Computed properties of NaBO2 (P21/c)

This crystal was modelled from LiBO2 (P21/c) by replacing Li by Na.

Method
VASP relaxed the cell in PBEsol, with PBE PAW potentials (B, O, Na_pv), a 520 eV cutoff, Gaussian smearing of 0.02 eV. That geometry also served for the hybrid HSE06 (VASP). A copy was also relaxed with the machine-learned potential SevenNet-l3i5.

Computing times, on virtual CPUs of a shared server
Method | k-points | One run
PBEsol (VASP) | 5×5×4 | 3.7 min on 1 CPU
HSE06 (VASP) | 3×3×2 | 2.7 min on 6 CPUs
SevenNet-l3i5 | n/a | 1.1 s on 1 CPU
One run is the wall time to compute the 16-atom cell from scratch, at fixed geometry with those k-points, plus any analysis of its bands, orbitals and charges, which differs between methods.

The cell's proportions changed by 29% as it relaxed.

Structure
The crystal is monoclinic (P21/c). Its primitive cell in extended XYZ format, in Å:
16
Lattice="6.1426 0 0.0155 0 4.479 0 -2.6822 0 7.6278" pbc="T T T"
Na 1.619 1.096 4.854
Na 0.501 3.335 6.603
Na 1.842 3.383 2.789
Na 2.96 1.144 1.04
B 3.48 3.037 5.507
B -1.361 0.798 5.95
B -0.02 1.442 2.136
B 4.821 3.681 1.693
O 3.735 1.643 5.598
O -1.615 3.883 5.859
O -0.274 2.836 2.045
O 5.076 0.596 1.785
O 2.265 3.398 5.081
O -0.146 1.159 6.377
O 1.195 1.081 2.563
O 3.606 3.32 1.267

Na has 5 O at 2.28 to 2.40 Å; B has 3 O at 1.34 to 1.42 Å.

Stability
At 0 K, SevenNet-l3i5 finds no imaginary vibration in a supercell of 64 atoms.

Properties
Property | Method and value
Band gap (eV) | PBEsol gives 4.25, HSE06 gives 5.96
Formation energy (eV/atom) | PBEsol gives −2.281, SevenNet-l3i5 gives −2.246
Volume per atom (Å³) | PBEsol gives 13.13, SevenNet-l3i5 gives 13.58
Bulk modulus (GPa) | SevenNet-l3i5 gives 38
Harmonic-mean electron mass (m_e) | PBEsol gives 0.598
Harmonic-mean hole mass (m_e) | PBEsol gives 2.89

In PBEsol the gap is direct; the valence edge is mainly O p; the conduction edge is mainly O s and Na s.